Relaxed structures: NiGa

In NiGa, one Ni atom in 16 was replaced by Li, Mn or Cu. All runs used one cell of 32 atoms, in which the atoms and the lattice relaxed.

Li substituting for Ni in NiGa (Pm-3m), 1 in 16, relaxed in PBE:
{"group": "Fm-3m", "cell": {"a": 11.696}, "sites": [["Ga", "32f", 0.1247, 0.1247, 0.3753], ["Ga", "32f", 0.1268, 0.1268, 0.1268], ["Li", "4a", 0, 0, 0], ["Ni", "4b", 0, 0, 0.5], ["Ni", "8c", 0.25, 0.25, 0.25], ["Ni", "24d", 0, 0.25, 0.25], ["Ni", "24e", 0, 0, 0.247]]}

Li substituting for Ni in NiGa (Pm-3m), 1 in 16, relaxed in r2SCAN:
{"group": "Fm-3m", "cell": {"a": 11.536}, "sites": [["Ga", "32f", 0.1247, 0.1247, 0.3753], ["Ga", "32f", 0.1268, 0.1268, 0.1268], ["Li", "4a", 0, 0, 0], ["Ni", "4b", 0, 0, 0.5], ["Ni", "8c", 0.25, 0.25, 0.25], ["Ni", "24d", 0, 0.25, 0.25], ["Ni", "24e", 0, 0, 0.2474]]}

Mn substituting for Ni in NiGa (Pm-3m), 1 in 16, spin-polarized, relaxed in PBE:
{"group": "Fm-3m", "cell": {"a": 11.685}, "sites": [["Ga", "32f", 0.1248, 0.1248, 0.3752], ["Ga", "32f", 0.1255, 0.1255, 0.1255], ["Mn", "4a", 0, 0, 0], ["Ni", "4b", 0, 0, 0.5], ["Ni", "8c", 0.25, 0.25, 0.25], ["Ni", "24d", 0, 0.25, 0.25], ["Ni", "24e", 0, 0, 0.2491]]}

Mn substituting for Ni in NiGa (Pm-3m), 1 in 16, spin-polarized, relaxed in r2SCAN (doubtful):
{"group": "Fm-3m", "cell": {"a": 11.551}, "sites": [["Ga", "32f", 0.1248, 0.1248, 0.3752], ["Ga", "32f", 0.127, 0.127, 0.127], ["Mn", "4a", 0, 0, 0], ["Ni", "4b", 0, 0, 0.5], ["Ni", "8c", 0.25, 0.25, 0.25], ["Ni", "24d", 0, 0.25, 0.25], ["Ni", "24e", 0, 0, 0.2492]]}

Cu substituting for Ni in NiGa (Pm-3m), 1 in 16, relaxed in PBE:
{"group": "Fm-3m", "cell": {"a": 11.698}, "sites": [["Cu", "4a", 0, 0, 0], ["Ga", "32f", 0.1247, 0.1247, 0.3753], ["Ga", "32f", 0.1268, 0.1268, 0.1268], ["Ni", "4b", 0, 0, 0.5], ["Ni", "8c", 0.25, 0.25, 0.25], ["Ni", "24d", 0, 0.25, 0.25], ["Ni", "24e", 0, 0, 0.2487]]}

Cu substituting for Ni in NiGa (Pm-3m), 1 in 16, relaxed in r2SCAN:
{"group": "Fm-3m", "cell": {"a": 11.536}, "sites": [["Cu", "4a", 0, 0, 0], ["Ga", "32f", 0.1247, 0.1247, 0.3753], ["Ga", "32f", 0.1267, 0.1267, 0.1267], ["Ni", "4b", 0, 0, 0.5], ["Ni", "8c", 0.25, 0.25, 0.25], ["Ni", "24d", 0, 0.25, 0.25], ["Ni", "24e", 0, 0, 0.2491]]}
